Monoclinic Mn3Fe3Pt2Ni4 from first principles

The starting structure is that of NiFe (P4/mmm), with 1/3 of the Ni replaced by Pt and 1/2 of the Fe replaced by Mn in one ordered arrangement.

PBEsol: plane-wave DFT (Quantum ESPRESSO), gave the structure
SevenNet-l3i5: machine-learned potential, relaxed for itself
r2SCAN: meta-GGA DFT (VASP), at the PBEsol geometry

Computing times, on virtual CPUs of a shared Intel Xeon server
Method | k-points | One run
PBEsol (Quantum ESPRESSO) | 5×13×5 | 14 min on 16 CPUs
r2SCAN (VASP) | 5×13×5 | not given
OFR2 (VASP) | 5×13×5 | not given
SevenNet-l3i5 | n/a | under 1 s on 1 CPU
PBEsol+DMFT (w2dynamics) | 14×6×6 | not given
One run is the wall time to compute the 12-atom cell from scratch, at fixed geometry with those k-points, plus any analysis of its bands, orbitals and charges, which differs between methods. DMFT's k-points and times are for primitive cells, which can have fewer atoms, and one run covers its bands and all the iterations of its loop.

The formation energy's elemental references include antiferromagnetic fcc Mn. The density of states is a broadened average over interpolated bands, and can be 20% or more from the value at the Fermi level itself. The spins were started parallel, and another order may lie lower.

data_Mn3Fe3Pt2Ni4
_symmetry_space_group_name_H-M 'P2/m'
_symmetry_Int_Tables_number 10
_cell_length_a 7.463
_cell_length_b 2.651
_cell_length_c 7.863
_cell_angle_alpha 90
_cell_angle_beta 110.08
_cell_angle_gamma 90
loop_
_atom_site_label
_atom_site_fract_x
_atom_site_fract_y
_atom_site_fract_z
Mn1 0.5145 0 0.1675
Mn2 0.5 0 0.5
Fe1 0 0 0
Fe2 0.0112 0 0.6635
Ni1 0.7558 0.5 0.0874
Ni2 0.2451 0.5 0.5824
Pt1 0.2466 0.5 0.2486

At 0 K, SevenNet-l3i5 finds no imaginary vibration in a supercell of 48 atoms.

Property | PBEsol | SevenNet-l3i5 | r2SCAN
Formation energy (eV/atom) | −0.049 | −0.106 | n/a
Spin moment per atom (μB) | 1.83 | n/a | 1.95
Volume per atom (Å³) | 12.18 | 12.24 | n/a
Bulk modulus (GPa) | n/a | 235 | n/a
Density of states within 0.4 eV of E_F (states/eV per atom) | 0.91 | n/a | 0.57

It has no band gap in PBEsol, and the states at the Fermi level are mainly Mn d, Fe d and Ni d. Dynamical mean-field theory (PBEsol+DMFT in w2dynamics; U = 6.6 eV and J = 0.82 eV on Fe d; U = 6 eV and J = 0.76 eV on Mn d; U = 8.5 eV and J = 0.93 eV on Ni d) describes the paramagnet at 600 K. Such results depend on U and J. The paramagnet is a bad metal, in which d electrons of Mn and Fe scatter too strongly to form quasiparticles, so it has no mass enhancement. It has unscreened d moments of up to 3.5 μB.